WRuN (I-4m2)

WRuN was derived from MoRuN (I-4m2; itself made from Mo2N by substitution) by replacing Mo by W.

r2SCAN: meta-GGA DFT (our DFT code), gave the structure
MACE-MPA-0: machine-learned potential, relaxed for itself

Computing times, on virtual CPUs of a shared Intel Xeon (Granite Rapids) server
Method | k-points | One run
r2SCAN (our DFT code) | 13×13×13 | 3.7 min on 2 CPUs
r2SCAN (VASP) | 13×13×13 | not given
r2SCAN+SOC (our DFT code) | 13×13×13 | 6.5 min on 2 CPUs
MACE-MPA-0 | n/a | under 1 s on 1 CPU
One run is the wall time to compute the 6-atom cell from scratch, at fixed geometry with those k-points, plus any analysis of its bands, orbitals and charges, which differs between methods.

A machine-learned potential finds that this structure, once disturbed, distorts and gains at least 29 meV per atom. The density of states is a broadened average over interpolated bands, and can be 20% or more from the value at the Fermi level itself.

data_WRuN
_symmetry_space_group_name_H-M 'I-4m2'
_symmetry_Int_Tables_number 119
_cell_length_a 4.153
_cell_length_b 4.153
_cell_length_c 8.184
_cell_angle_alpha 90
_cell_angle_beta 90
_cell_angle_gamma 90
loop_
_atom_site_label
_atom_site_fract_x
_atom_site_fract_y
_atom_site_fract_z
N1 0.5 0 0.25
N2 0 0 0.5
W1 0 0.5 0.0013
Ru1 0 0 0.2284

Method | Formation energy (eV/atom) | Volume per atom (Å³) | Density of states at E_F (states/eV per atom)
r2SCAN | 0.120 | 11.76 | 0.72
MACE-MPA-0 | 0.042 | 11.68 | n/a

It has no band gap in r2SCAN, and the states at the Fermi level are mainly Ru d and W d.

At 0 K, MACE-MPA-0 finds it unstable, with imaginary vibration at the zone centre (down to 334i cm⁻¹). In r2SCAN it is unstable against its elements.